Relaxed structures from a DFT study of interstitial Cu in Pb2ZrTiO6 (R3m)

They can include metastable forms and reference structures, such as a clean host or a free molecule. Learned potentials proposed many of the starting structures, and made any amorphous part.

A periodic cell (CuO78Pb26Ti13Zr13, charge -1), relaxed in r2SCAN:
131
Lattice="11.4679 -3.3105 4.7477 8.6009 1.6552 -9.4954 2.867 8.2762 9.4954" pbc="T T T"
O 9.923 2.516 -7.61
Ti 8.647 1.691 -6.248
O 12.917 0.798 -5.334
O 7.15 0.913 -5.283
O 10.047 0.917 -5.269
O 15.753 0.852 -5.306
O 8.599 3.363 -5.33
Pb 11.43 3.378 -4.828
Zr 11.475 0.066 -3.869
Zr 17.2 0.043 -3.824
O 5.695 1.8 -2.889
O 11.535 1.811 -2.852
O 7.172 4.032 -2.946
O 10.086 4.086 -2.946
O 12.775 4.219 -2.873
O 12.922 -0.876 -2.832
O 18.687 -0.882 -2.847
O 15.611 -0.82 -2.806
O 17.069 1.766 -2.806
Pb 8.564 1.944 -2.555
Pb 11.786 6.42 -2.504
Pb 14.437 1.621 -2.429
Ti 14.334 -1.643 -1.474
Ti 5.714 3.312 -1.512
Ti 11.502 3.285 -1.499
Ti 17.212 3.316 -1.528
O 2.871 -0.002 -0.602
O 7.172 2.455 -0.614
O 15.74 2.538 -0.557
O 10.009 2.556 -0.585
O 11.405 5.024 -0.605
O 17.218 4.989 -0.581
O 12.835 7.517 -0.605
O 8.643 -0.065 -0.476
O 14.287 0.039 -0.54
O 4.317 2.547 -0.548
O 18.627 2.544 -0.544
O 12.894 2.564 -0.52
O 9.83 7.506 -0.209
Pb 11.541 -0.092 -0.055
Pb 8.699 4.993 -0.119
Pb 5.797 -0.019 -0.042
Pb 17.314 0.046 -0.041
Pb 14.445 4.952 -0.016
Zr 2.904 1.627 0.824
Zr 8.636 1.657 0.844
Zr 20.105 1.848 0.836
Zr 14.36 1.661 0.899
Zr 11.495 6.654 0.876
O 11.388 -1.565 1.782
O 7.061 0.821 1.85
O 2.762 3.388 1.785
O 13.022 5.764 1.846
O 12.838 0.744 1.887
O 4.38 0.78 1.866
O 10.11 0.813 1.928
O 15.926 0.884 1.89
O 8.513 3.398 1.871
O 14.35 3.434 1.889
O 10.069 5.631 1.936
O 7.337 5.83 1.907
O 15.72 5.786 1.896
O 18.749 5.781 2.023
O 11.471 8.375 1.955
Pb 14.156 -1.751 2.22
Pb 5.869 3.243 2.239
Pb 8.691 -1.691 2.323
Pb 17.257 3.31 2.349
Pb 11.457 3.404 2.287
Pb 14.48 8.171 2.287
Pb 8.726 8.329 2.307
O 19.9 3.233 2.354
Ti 5.758 -0.016 3.239
Ti 11.461 0.035 3.23
Ti 8.628 4.994 3.228
Ti 14.337 4.954 3.261
Ti 19.989 5.031 3.504
O 12.859 -0.93 4.112
O 17.34 1.694 4.149
O 9.986 4.004 4.142
O 4.306 4.076 4.136
O 12.829 4.183 4.127
O 10.021 -0.871 4.19
O 5.741 1.65 4.176
O 11.5 1.604 4.22
O 15.679 4.096 4.246
O 7.173 4.16 4.174
O 8.727 6.617 4.21
O 14.301 6.642 4.182
O 18.438 4.333 4.322
O 19.85 6.671 4.386
Pb 8.648 1.702 4.632
Pb 11.507 6.681 4.628
Pb 14.34 1.669 4.661
Pb 17.241 6.632 4.716
Pb 5.692 6.681 4.676
Zr 5.787 3.29 5.558
Zr 11.448 3.344 5.634
Zr 8.608 8.311 5.633
Zr 17.237 3.298 5.67
O 11.352 5.22 6.399
O 15.758 2.254 6.546
O 9.855 2.369 6.5
O 13.072 2.488 6.53
O 5.6 5.082 6.588
O 7.109 7.346 6.626
O 12.843 7.424 6.644
O 4.408 7.516 6.552
O 7.22 2.478 6.653
O 17.063 5.041 6.723
O 10.113 7.524 6.697
Pb 11.656 -0.107 6.979
Pb 8.621 5.015 7.045
Pb 14.472 5.116 6.982
Ti 14.444 1.637 7.904
Ti 11.47 6.73 7.921
Ti 5.774 6.616 7.98
Pb 11.56 3.42 8.625
O 12.957 0.775 8.812
O 14.529 3.301 8.81
O 12.831 5.653 8.845
O 7.126 5.771 8.922
O 10.027 5.776 8.875
O 18.567 5.767 8.972
O 15.682 5.894 8.964
Zr 14.196 4.857 10.338
Zr 8.745 4.909 10.39
Cu 12.406 2.789 10.835
O 8.592 6.724 11.333
O 12.913 4.331 11.903
Pb 14.344 4.972 14.147

A periodic cell (CuO78Pb26Ti13Zr13, charge +2, atomic moments summing to 0.9 μB), relaxed in r2SCAN:
131
Lattice="11.4679 -3.3105 4.7477 8.6009 1.6552 -9.4954 2.867 8.2762 9.4954" pbc="T T T"
O 9.958 2.466 -7.614
Ti 8.635 1.645 -6.255
O 7.196 0.815 -5.321
O 10.064 0.845 -5.308
O 12.939 0.837 -5.299
O 15.819 0.881 -5.307
O 8.573 3.319 -5.324
Pb 11.583 3.303 -4.795
Zr 11.514 0.019 -3.854
Zr 17.25 0.017 -3.858
Zr 8.699 4.93 -3.887
O 12.992 -0.904 -2.864
O 15.689 -0.861 -2.892
O 18.726 -0.913 -2.863
O 5.694 1.812 -2.904
O 11.495 1.767 -2.867
O 17.236 1.765 -2.856
O 7.102 4.105 -2.888
O 10.143 4.05 -2.853
O 12.831 4.125 -2.87
Pb 8.731 1.646 -2.45
Pb 14.434 1.721 -2.506
Pb 11.59 6.647 -2.441
Ti 14.369 -1.654 -1.527
Ti 5.801 3.258 -1.521
Ti 11.495 3.348 -1.5
Ti 17.23 3.333 -1.517
O 2.835 0.005 -0.551
O 14.342 -0.027 -0.565
O 4.359 2.411 -0.564
O 7.192 2.497 -0.567
O 10.073 2.462 -0.564
O 12.926 2.512 -0.581
O 15.777 2.466 -0.597
O 11.436 4.981 -0.569
O 12.949 7.413 -0.563
O 10.098 7.493 -0.556
O 8.609 0.018 -0.549
O 18.616 2.503 -0.51
O 17.147 4.955 -0.509
Pb 17.316 0.102 -0.069
Pb 14.488 5.014 -0.071
Pb 8.657 5.057 -0.055
Pb 0.057 0.015 -0.028
Pb 11.445 0.009 -0.05
Pb 5.81 0.074 -0.045
Zr 14.28 1.622 0.752
Zr 2.917 1.64 0.884
Zr 8.646 1.7 0.887
Zr 11.525 6.628 0.88
O 12.787 0.807 1.849
O 11.495 -1.541 1.895
O 4.373 0.74 1.91
O 10.099 0.753 1.91
O 15.798 0.841 1.941
O 7.076 0.851 1.874
O 14.393 3.339 1.925
O 2.832 3.403 1.914
O 8.605 3.442 1.876
O 20.1 3.414 1.862
Pb 17.772 3.622 1.859
O 7.231 5.731 1.854
O 12.991 5.654 1.879
O 18.727 5.741 1.87
O 9.944 5.793 1.865
O 15.679 5.807 1.867
O 11.534 8.375 1.885
Pb 8.666 -1.6 2.306
Pb 14.402 -1.613 2.327
Pb 5.846 3.363 2.291
Pb 11.544 3.359 2.323
Pb 8.639 8.296 2.294
Pb 14.415 8.369 2.311
Cu 15.739 2.462 3.043
Ti 11.476 0.013 3.238
Ti 8.626 4.993 3.232
Ti 14.317 5.049 3.241
Ti 5.784 0.032 3.257
Ti 20.169 5.022 3.279
O 15.743 4.088 4.146
O 10.072 -0.83 4.192
O 12.948 -0.762 4.19
O 17.128 1.642 4.161
O 5.732 1.679 4.189
O 11.499 1.668 4.202
O 18.707 4.14 4.161
O 4.311 4.163 4.207
O 7.178 4.151 4.168
O 10.038 4.156 4.168
O 12.89 4.17 4.185
O 8.588 6.633 4.185
O 14.353 6.624 4.203
O 20.086 6.654 4.179
Pb 8.619 1.667 4.707
Pb 17.27 6.65 4.697
Pb 5.829 6.659 4.694
Pb 11.489 6.691 4.723
Pb 14.024 1.536 4.851
Zr 5.774 3.341 5.626
Zr 17.203 3.31 5.58
Zr 11.433 3.377 5.633
Zr 8.622 8.318 5.613
O 7.238 2.396 6.631
O 9.915 2.494 6.641
O 5.774 5.079 6.638
O 11.453 5.103 6.644
O 17.189 5.066 6.573
O 4.4 7.375 6.644
O 7.099 7.433 6.633
O 10.113 7.426 6.632
O 12.818 7.45 6.638
O 12.912 2.436 6.668
O 15.664 2.479 6.671
Pb 14.435 4.98 7.032
Pb 11.549 0 7.076
Pb 8.647 5.047 7.058
Ti 14.409 1.674 8.016
Ti 5.762 6.643 7.996
Ti 11.499 6.645 8.006
O 12.908 0.83 8.932
O 7.193 5.814 8.932
O 10.035 5.821 8.918
O 12.905 5.8 8.947
O 15.79 5.759 8.906
O 18.642 5.761 8.888
O 14.262 3.317 8.958
Pb 11.716 3.381 9.35
Zr 14.408 4.995 10.39
Zr 8.631 5.057 10.366
O 12.837 4.12 11.363
O 8.656 6.758 11.402

A periodic cell (CuO78Pb26Ti13Zr13, charge +1), relaxed in r2SCAN:
131
Lattice="11.4679 -3.3105 4.7477 8.6009 1.6552 -9.4954 2.867 8.2762 9.4954" pbc="T T T"
O 9.939 2.468 -7.617
Ti 8.6 1.634 -6.248
O 7.2 0.774 -5.318
O 12.925 0.815 -5.303
O 10.058 0.902 -5.287
O 8.542 3.315 -5.327
Pb 11.539 3.27 -4.788
Zr 11.484 0.002 -3.856
Zr 17.207 0.003 -3.853
Zr 8.674 4.906 -3.889
O 12.945 -1.012 -2.907
O 18.707 -0.928 -2.874
O 15.657 -0.822 -2.863
O 5.873 1.739 -2.858
O 17.261 1.76 -2.865
O 10.114 4.007 -2.857
O 12.8 4.135 -2.862
O 7.047 4.168 -2.885
O 11.561 1.742 -2.846
Pb 14.362 1.675 -2.461
Pb 8.607 1.61 -2.439
Pb 11.551 6.612 -2.439
Ti 14.338 -1.667 -1.516
Ti 5.755 3.281 -1.517
Ti 11.475 3.312 -1.484
Ti 17.208 3.32 -1.508
O 8.539 0.009 -0.564
O 14.216 -0.002 -0.614
O 4.346 2.393 -0.58
O 15.783 2.427 -0.576
O 7.195 2.537 -0.561
O 11.409 4.97 -0.573
O 12.929 7.387 -0.571
O 10.072 7.501 -0.559
O 2.801 -0.017 -0.543
O 10.076 2.425 -0.549
O 12.928 2.536 -0.55
O 18.635 2.528 -0.534
O 17.126 4.948 -0.523
Pb 11.476 0.015 -0.054
Pb 5.776 0.042 -0.045
Pb 17.241 0.005 -0.049
Pb 8.608 5 -0.047
Pb 14.38 4.996 -0.037
Zr 14.321 1.629 0.82
Zr 2.895 1.623 0.882
Zr 8.623 1.678 0.883
Zr 11.477 6.623 0.878
O 15.772 0.573 1.806
O 7.216 5.702 1.84
O 11.52 -1.56 1.897
O 4.369 0.733 1.897
O 10.086 0.722 1.902
O 7.06 0.838 1.872
O 12.786 0.798 1.851
O 2.871 3.394 1.902
O 8.614 3.421 1.879
O 14.364 3.356 1.944
O 20.086 3.401 1.856
Pb 17.722 3.522 1.915
O 12.944 5.645 1.856
O 18.695 5.711 1.865
O 9.924 5.782 1.874
O 15.643 5.805 1.889
O 11.56 8.367 1.892
Pb 8.594 -1.612 2.306
Pb 14.35 -1.585 2.296
Pb 5.791 3.346 2.296
Pb 11.545 3.379 2.311
Pb 8.543 8.266 2.302
Pb 14.334 8.34 2.311
Ti 11.435 -0.006 3.227
Cu 15.666 2.508 3.154
Ti 8.601 4.977 3.232
Ti 5.751 0.011 3.259
Ti 14.33 5.041 3.278
Ti 20.135 5.011 3.269
O 18.671 4.113 4.142
O 14.207 6.693 4.146
O 10.065 -0.861 4.191
O 7.216 -0.76 4.183
O 12.946 -0.761 4.184
O 17.113 1.632 4.181
O 5.703 1.668 4.182
O 11.489 1.653 4.197
O 7.165 4.125 4.164
O 4.302 4.17 4.204
O 10.025 4.17 4.18
O 12.875 4.169 4.189
O 8.52 6.633 4.164
O 20.038 6.64 4.182
O 15.727 4.354 4.338
Pb 11.494 -3.296 4.729
Pb 8.581 1.656 4.714
Pb 5.772 6.631 4.705
Pb 17.224 6.57 4.701
Pb 11.489 6.66 4.708
Pb 13.98 1.484 4.82
Zr 5.743 3.319 5.628
Zr 17.166 3.298 5.591
Zr 11.416 3.361 5.629
Zr 8.608 8.281 5.626
O 7.225 2.38 6.627
O 9.902 2.492 6.641
O 17.337 5.042 6.634
O 5.779 5.061 6.632
O 4.36 7.338 6.636
O 10.092 7.349 6.625
O 7.07 7.428 6.637
O 12.788 7.454 6.635
O 12.904 2.409 6.658
O 15.653 2.503 6.691
O 11.499 5.076 6.655
Pb 14.375 4.945 7.027
Pb 11.469 -0.011 7.077
Pb 8.593 5.011 7.069
Ti 14.371 1.662 8.014
Ti 5.731 6.639 7.995
Ti 11.474 6.622 8.005
O 12.903 0.799 8.93
O 15.788 5.721 8.91
O 7.178 5.817 8.932
O 10.035 5.776 8.927
O 18.655 5.854 8.949
O 14.23 3.302 8.957
O 12.899 5.816 8.953
Pb 11.634 3.359 9.378
Zr 8.59 5.019 10.37
Zr 14.368 4.981 10.382
O 12.799 4.127 11.37
O 8.669 6.736 11.398

A periodic cell (CuO78Pb26Ti13Zr13, charge +1), relaxed in r2SCAN:
131
Lattice="11.4679 -3.3105 4.7477 8.6009 1.6552 -9.4954 2.867 8.2762 9.4954" pbc="T T T"
O 9.937 2.469 -7.611
Ti 8.627 1.71 -6.271
O 7.2 0.765 -5.345
O 12.944 0.752 -5.334
O 10.071 0.879 -5.306
O 15.812 0.872 -5.306
O 8.543 3.316 -5.317
Pb 11.506 3.292 -4.788
Zr 17.216 0.001 -3.883
Zr 8.63 4.955 -3.863
Zr 11.461 0.001 -3.85
O 18.711 -0.957 -2.888
O 13.013 -0.89 -2.869
O 15.712 -0.895 -2.863
O 17.353 1.745 -2.884
O 5.834 1.78 -2.85
O 11.614 1.776 -2.902
O 10.115 4.028 -2.866
O 7.037 4.203 -2.876
O 12.816 4.153 -2.855
O 9.948 -0.64 -2.697
Pb 8.62 1.549 -2.459
Pb 14.308 1.734 -2.461
Pb 11.489 6.612 -2.455
Ti 14.357 -1.59 -1.5
Ti 5.755 3.29 -1.487
Ti 11.474 3.299 -1.503
Ti 17.21 3.328 -1.497
O 2.792 -0.001 -0.562
O 8.445 -0.005 -0.553
O 4.347 2.432 -0.555
O 10.1 2.371 -0.584
O 15.846 2.39 -0.575
O 12.971 2.539 -0.588
O 18.695 2.548 -0.576
O 11.405 4.942 -0.566
O 17.12 4.96 -0.563
O 12.964 7.359 -0.578
O 10.096 7.492 -0.575
O 14.309 0.001 -0.55
O 7.216 2.567 -0.546
Pb 5.788 -0.022 -0.053
Pb 11.452 -0.019 -0.055
Pb 8.663 4.95 -0.061
Pb 14.365 4.995 -0.097
Pb 17.208 0.085 -0.037
Zr 2.884 1.648 0.872
Zr 8.605 1.636 0.865
Zr 14.34 1.655 0.874
Zr 11.502 6.616 0.86
O 14.497 3.435 1.819
O 11.614 -1.568 1.902
O 4.361 0.715 1.883
O 10.088 0.668 1.856
O 15.819 0.717 1.878
O 7.05 0.876 1.896
O 12.799 0.863 1.9
O 3.006 3.394 1.903
O 8.729 3.4 1.875
O 20.16 3.408 1.871
O 7.269 5.677 1.867
O 12.98 5.665 1.879
O 18.72 5.695 1.858
O 9.978 5.782 1.89
O 15.668 5.841 1.875
O 11.582 8.344 1.899
Pb 8.607 -1.675 2.295
Pb 14.285 -1.599 2.317
Pb 5.698 3.207 2.287
Pb 11.449 3.338 2.29
Pb 17.286 3.256 2.267
Pb 14.302 8.303 2.308
Pb 8.499 8.37 2.261
Ti 14.427 4.907 3.145
Ti 5.739 -0.027 3.245
Ti 11.468 0.009 3.247
Ti 8.577 4.914 3.213
Ti 20.099 4.963 3.248
O 13.005 3.935 4.114
O 15.844 4.178 4.147
O 10.086 -0.916 4.167
O 12.948 -0.748 4.199
O 5.664 1.639 4.184
O 11.344 1.639 4.192
O 17.155 1.657 4.169
O 7.222 4.066 4.179
O 18.704 4.07 4.177
O 4.351 4.176 4.186
O 10.101 4.209 4.168
O 8.607 6.624 4.162
O 14.353 6.591 4.217
O 20.039 6.609 4.175
Pb 10.999 6.837 4.317
Pb 8.621 1.633 4.703
Pb 14.332 1.665 4.691
Pb 5.731 6.588 4.746
Pb 17.171 6.618 4.697
Cu 13.083 5.639 5.346
Zr 5.758 3.302 5.624
Zr 11.47 3.303 5.618
Zr 17.261 3.26 5.578
Zr 8.548 8.338 5.647
O 10.087 7.351 6.544
O 7.219 2.319 6.626
O 12.944 2.314 6.611
O 9.928 2.521 6.635
O 15.662 2.526 6.618
O 17.221 5.029 6.618
O 5.838 5.055 6.618
O 11.638 5.084 6.616
O 4.368 7.315 6.627
O 7.058 7.451 6.638
Pb 11.427 0.067 7.035
Pb 8.621 5.045 7.035
Pb 14.718 4.758 7.151
Ti 14.344 1.589 7.995
Ti 5.741 6.634 8.005
Ti 11.533 6.605 7.974
O 12.953 0.774 8.938
O 14.333 3.289 8.944
O 10.066 5.724 8.866
O 18.68 5.837 8.91
O 7.215 5.854 8.922
O 15.843 5.747 8.957
O 12.916 5.883 9.013
Pb 11.498 3.32 9.454
Zr 8.634 4.966 10.353
Zr 14.343 4.97 10.394
O 12.81 4.137 11.384
O 8.734 6.73 11.352
Pb 14.328 4.966 14.195

A periodic cell (CuO36Pb12Ti6Zr6, charge +1), relaxed in r2SCAN:
61
Lattice="5.7339 -6.621 -4.7477 -2.867 8.2762 -4.7477 5.7339 6.621 4.7477" pbc="T T T"
O 4.213 2.491 -7.461
Ti 2.924 1.566 -6.239
O 4.259 5.857 -5.287
O 5.899 -1.646 -5.244
O 4.207 0.785 -5.164
O 2.742 3.229 -5.156
O 7.093 5.81 -5.198
O 1.205 5.709 -5.102
Pb 0.302 3.17 -5.037
Pb 5.918 3.203 -4.874
Zr 5.725 -0.043 -3.932
Zr 2.936 4.897 -3.888
Zr 8.675 4.89 -3.846
Pb 5.719 -3.827 -3.069
O 1.628 -0.749 -2.885
O 7.465 -0.71 -2.941
O 5.884 1.76 -2.852
O 0.162 1.75 -2.798
O 4.405 4.122 -2.758
O 7.094 4.173 -2.803
O 2.76 6.713 -2.792
O 8.476 6.722 -2.837
O 1.526 9.137 -2.82
O 4.218 9.081 -2.754
O 4.313 -0.864 -2.716
O 1.403 4.175 -2.733
O 7.213 9.17 -2.743
Pb 2.775 1.427 -2.55
Pb 0.254 6.44 -2.585
Pb 8.439 1.477 -2.524
Pb 5.939 6.452 -2.548
Ti 8.584 -1.722 -1.555
Ti -0.019 3.266 -1.61
Ti 2.803 -1.738 -1.488
Cu 5.593 -1.741 -1.545
Ti 5.693 3.288 -1.529
Ti 2.901 8.206 -1.457
O 7.094 7.487 -0.566
O 1.357 7.557 -0.551
O 4.145 12.523 -0.57
O 2.845 -0.013 -0.52
O 8.632 0.01 -0.513
O 4.389 2.441 -0.481
O 7.192 2.481 -0.521
O 5.85 4.944 -0.495
O 2.743 9.946 -0.504
O 10.15 2.54 -0.395
O 1.466 2.576 -0.424
O 4.205 7.45 -0.393
Pb 2.697 4.777 -0.224
Pb 8.463 4.843 -0.1
Pb 5.732 0.293 0.086
Zr 2.831 1.559 0.842
Zr 5.687 6.577 0.845
Zr 8.571 1.615 0.857
O 2.931 3.418 1.905
O 8.555 3.43 1.911
O 4.418 10.759 2.016
O 4.421 5.744 2.143
Pb 5.582 3.225 2.281
Pb 5.554 6.339 4.421

A periodic cell (CuO36Pb12Ti6Zr6, charge +3), relaxed in r2SCAN:
61
Lattice="5.7339 -6.621 -4.7477 -2.867 8.2762 -4.7477 5.7339 6.621 4.7477" pbc="T T T"
O 4.254 2.334 -7.64
Ti 2.883 1.781 -6.262
O 4.38 0.883 -5.345
O 2.99 3.358 -5.268
O 7.145 5.674 -5.286
O 1.414 5.82 -5.279
O 5.778 -1.736 -5.17
O 4.335 5.935 -5.11
Pb 5.698 3.596 -4.875
Zr 5.699 0.08 -4.002
Cu 4.317 7.441 -4.032
Zr 2.742 4.933 -3.931
Zr 8.616 5.019 -3.915
O 0.17 1.775 -2.85
O 7.146 4.034 -2.865
O 3.046 6.737 -2.891
O 4.262 8.939 -2.942
O 7.258 -0.887 -2.839
O 4.348 -0.848 -2.768
O 4.409 4.116 -2.807
O 8.586 6.666 -2.774
O 7.267 9.089 -2.806
O 5.821 1.682 -2.718
O 1.443 9.043 -2.733
Pb 5.53 -3.07 -2.591
Pb 2.564 1.68 -2.595
O 1.447 4.169 -2.648
Pb -0.12 6.877 -2.614
Pb 8.38 1.873 -2.537
Pb 6.136 6.581 -2.3
Ti 8.594 -1.618 -1.705
Ti 2.823 8.303 -1.551
Ti 2.778 -1.653 -1.507
Ti -0.075 3.352 -1.531
Ti 5.652 3.394 -1.548
Pb 5.266 0.277 -0.757
O 7.26 2.583 -0.552
O 1.567 7.304 -0.572
O 3.018 9.923 -0.601
O 2.911 0.028 -0.537
O 10.109 2.36 -0.529
O 1.447 2.483 -0.522
O 5.883 5.003 -0.506
O 7.285 7.481 -0.461
O 4.401 7.56 -0.502
O 4.302 12.465 -0.518
O 8.495 -0.104 -0.367
O 4.389 2.518 -0.434
Pb 2.573 4.959 -0.373
Pb 5.529 9.795 -0.174
Pb 11.409 0.144 -0.085
Pb 8.458 5.051 -0.087
Zr 8.605 1.769 0.816
Zr 2.827 1.72 0.863
Zr 5.631 6.638 0.893
O 8.661 3.442 1.923
O 7.299 5.811 1.899
O 4.381 10.632 1.905
O 2.837 3.372 2.031
O 4.29 5.76 2.091
Pb 5.572 3.336 2.271

A periodic cell (CuO78Pb26Ti13Zr13, charge +3), relaxed in r2SCAN:
131
Lattice="11.4679 -3.3105 4.7477 8.6009 1.6552 -9.4954 2.867 8.2762 9.4954" pbc="T T T"
O 9.986 2.401 -7.589
Ti 8.557 1.644 -6.252
O 7.191 0.815 -5.277
O 10.058 0.81 -5.318
O 12.921 0.854 -5.264
O 15.806 0.867 -5.282
O 8.67 3.29 -5.309
Pb 11.392 3.311 -4.849
Zr 11.438 -0.018 -3.897
Zr 17.155 0.007 -3.854
Zr 8.608 4.931 -3.911
O 13.006 -0.893 -2.865
O 18.745 -0.863 -2.857
O 11.555 1.739 -2.875
O 10.167 4.056 -2.895
O 15.741 -0.96 -2.825
O 5.819 1.737 -2.85
O 17.217 1.729 -2.778
O 12.931 4.044 -2.805
O 7.096 4.104 -2.846
Pb 14.092 1.78 -2.564
Pb 8.47 1.614 -2.455
Pb 11.228 6.766 -2.525
Ti 17.273 3.277 -1.677
Ti 14.301 -1.613 -1.528
Ti 5.68 3.264 -1.501
Ti 11.38 3.271 -1.521
Pb 13.849 5.238 -0.726
O 2.881 0.006 -0.558
O 8.64 -0.037 -0.57
O 7.161 2.412 -0.565
O 12.877 2.436 -0.569
O 18.665 2.447 -0.572
O 10.031 2.454 -0.557
O 11.497 4.952 -0.577
O 12.935 7.425 -0.554
O 10.065 7.469 -0.561
O 14.406 -0.005 -0.548
O 4.344 2.43 -0.522
O 15.819 2.615 -0.397
O 17.1 4.854 -0.399
Pb 11.327 -0.002 -0.059
Pb 5.656 0.095 -0.059
Pb 17.15 0.038 -0.029
Pb 8.572 4.979 0.006
Cu 15.806 4.114 0.702
Zr 14.26 1.585 0.835
Zr 2.829 1.676 0.876
Zr 8.557 1.658 0.876
Zr 11.446 6.647 0.907
O 14.51 3.409 1.818
O 15.762 5.6 1.801
O 11.538 -1.564 1.896
O 7.126 0.702 1.901
O 10.109 0.733 1.885
O 15.83 0.705 1.896
O 4.401 0.774 1.888
O 12.838 0.781 1.943
O 2.897 3.397 1.9
O 8.641 3.374 1.91
O 20.105 3.36 1.909
O 7.26 5.732 1.912
O 9.972 5.69 1.877
O 12.964 5.741 1.929
O 18.766 5.759 1.897
O 11.515 8.377 1.904
Pb 5.577 3.398 2.227
Pb 14.164 -1.553 2.283
Pb 8.525 -1.54 2.314
Pb 11.372 3.43 2.272
Pb 8.44 8.342 2.255
Pb 14.19 8.341 2.253
Pb 17.571 3.097 2.451
Ti 5.679 -0.01 3.245
Ti 8.571 4.996 3.25
Ti 14.319 4.971 3.226
Ti 11.41 0.041 3.277
Ti 20.069 5.042 3.269
O 12.98 4.047 4.149
O 14.45 6.606 4.15
O 10.048 -0.856 4.209
O 12.907 -0.822 4.2
O 5.816 1.641 4.19
O 11.471 1.641 4.231
O 17.271 1.599 4.236
O 4.306 4.116 4.176
O 7.235 4.094 4.217
O 18.71 4.106 4.241
O 10.09 4.162 4.177
O 15.801 4.157 4.223
O 8.652 6.598 4.212
O 20.11 6.62 4.231
Pb 8.366 1.686 4.534
Pb 5.66 6.807 4.615
Pb 11.394 -3.245 4.703
Pb 14.245 1.711 4.672
Pb 11.378 6.633 4.679
Pb 17.099 6.559 4.67
Zr 5.718 3.353 5.537
Zr 11.426 3.315 5.61
Zr 17.148 3.316 5.638
Zr 8.579 8.3 5.594
O 7.27 2.39 6.598
O 13.01 2.441 6.613
O 11.585 5.059 6.609
O 7.117 7.31 6.61
O 4.416 7.387 6.606
O 10.103 7.353 6.637
O 12.832 7.386 6.634
O 15.719 2.375 6.664
O 5.791 4.967 6.748
O 17.266 5.037 6.658
O 9.988 2.497 6.768
Pb 11.457 -0.023 7.045
Pb 14.206 4.98 7.02
Pb 8.426 5.147 6.958
Ti 14.303 1.681 7.988
Ti 11.452 6.606 7.971
Ti 5.723 6.702 7.976
O 12.922 0.808 8.935
O 14.343 3.301 8.941
O 10.078 5.689 8.919
O 18.622 5.737 8.948
O 12.93 5.793 8.933
O 7.216 5.859 8.933
O 15.825 5.743 8.95
Pb 11.42 3.326 9.455
Zr 8.644 5.055 10.339
Zr 14.317 4.997 10.361
O 12.876 4.015 11.393
O 8.616 6.679 11.459

A periodic cell (CuO78Pb26Ti13Zr13, charge -1), relaxed in r2SCAN:
131
Lattice="11.4679 -3.3105 4.7477 8.6009 1.6552 -9.4954 2.867 8.2762 9.4954" pbc="T T T"
O 9.952 2.443 -7.639
Ti 8.577 1.627 -6.269
O 10.048 0.824 -5.354
O 7.175 0.8 -5.307
O 12.942 0.839 -5.316
O 8.586 3.281 -5.305
Pb 11.583 3.261 -4.786
Zr 11.453 -0.012 -3.883
Zr 17.205 -0.011 -3.853
Zr 8.63 4.955 -3.934
O 11.534 1.772 -2.955
O 12.959 -0.879 -2.874
O 15.652 -0.828 -2.876
O 17.27 1.769 -2.896
O 7.075 4.117 -2.891
O 12.778 4.102 -2.926
O 18.712 -0.872 -2.84
O 5.755 1.738 -2.84
O 10.01 4.098 -2.656
Pb 8.646 1.532 -2.537
Pb 14.181 1.684 -2.466
Pb 11.663 6.599 -2.529
Ti 14.329 -1.667 -1.501
Ti 5.714 3.304 -1.519
Ti 17.203 3.301 -1.505
Ti 11.337 3.355 -1.357
O 10.095 1.91 -0.791
Pb 8.311 5.121 -0.714
O 11.884 5.178 -0.714
O 14.256 0.015 -0.581
O 2.849 0.059 -0.586
O 15.773 2.448 -0.573
O 18.645 2.46 -0.583
O 7.233 2.604 -0.576
O 8.363 -0.061 -0.537
O 4.339 2.471 -0.544
O 12.868 2.516 -0.549
O 17.205 4.93 -0.548
O 9.958 7.417 -0.538
O 12.859 7.644 -0.516
Pb 11.501 0.005 -0.12
Pb 14.28 4.953 -0.105
Pb 5.845 0.045 -0.048
Pb 17.273 -0.04 -0.049
Zr 14.414 1.611 0.825
Zr 8.69 1.736 0.808
Zr 11.44 6.578 0.837
Zr 2.903 1.659 0.89
Cu 9.958 4.163 1.003
O 10.074 0.684 1.846
O 7.06 0.887 1.821
O 18.69 5.701 1.846
O 13.046 5.818 1.845
O 11.55 -1.576 1.933
O 4.37 0.747 1.9
O 15.838 0.72 1.876
O 12.788 0.877 1.88
O 2.901 3.423 1.88
O 14.274 3.39 1.867
O 20.052 3.384 1.87
O 15.748 5.707 1.928
O 7.252 5.765 1.87
O 11.489 8.377 1.852
O 9.986 5.843 2.083
O 8.507 3.328 2.155
Pb 14.323 -1.721 2.307
Pb 8.599 -1.536 2.271
Pb 11.885 3.059 2.303
Pb 5.906 3.272 2.284
Pb 17.187 3.518 2.252
Pb 8.571 8.178 2.293
Pb 14.227 8.29 2.273
Ti 11.471 -0.059 3.245
Ti 5.741 0 3.222
Ti 20.105 5.038 3.228
Ti 8.609 4.957 3.287
Ti 14.356 5.013 3.251
O 18.585 4.197 4.143
O 10.043 -0.83 4.187
O 12.931 -0.771 4.19
O 7.221 -0.746 4.155
O 11.395 1.643 4.201
O 5.717 1.686 4.167
O 17.15 1.659 4.186
O 4.267 4.191 4.237
O 12.917 4.169 4.2
O 15.755 4.165 4.186
O 14.324 6.643 4.179
O 20.033 6.646 4.181
O 8.444 6.691 4.188
O 7.066 4.278 4.262
O 9.96 4.289 4.388
Pb 8.656 1.604 4.687
Pb 11.425 6.529 4.685
Pb 5.805 6.562 4.673
Pb 17.218 6.62 4.722
Pb 14.387 1.641 4.75
Zr 5.755 3.301 5.63
Zr 11.467 3.296 5.624
Zr 17.219 3.304 5.624
Zr 8.585 8.264 5.628
O 7.243 2.417 6.643
O 12.973 2.403 6.618
O 15.661 2.503 6.647
O 11.578 5.055 6.646
O 17.242 5.078 6.624
O 10.059 7.278 6.591
O 4.377 7.422 6.635
O 7.049 7.403 6.629
O 9.949 2.475 6.662
O 5.625 5.048 6.702
O 12.756 7.518 6.668
Pb 11.484 -0.023 7.029
Pb 8.651 4.929 7.034
Pb 14.32 4.888 7.057
Ti 14.361 1.638 8.008
Ti 5.734 6.642 8.008
Ti 11.461 6.609 8.006
O 12.908 0.787 8.925
O 14.264 3.329 8.919
O 10.035 5.688 8.893
O 15.772 5.763 8.915
O 18.633 5.87 8.949
O 7.137 5.795 8.957
O 12.902 5.861 8.961
Pb 2.944 8.219 9.443
Pb 11.451 3.316 9.456
Zr 8.583 4.992 10.354
Zr 14.347 4.969 10.374
O 12.784 4.136 11.385
O 8.705 6.74 11.357
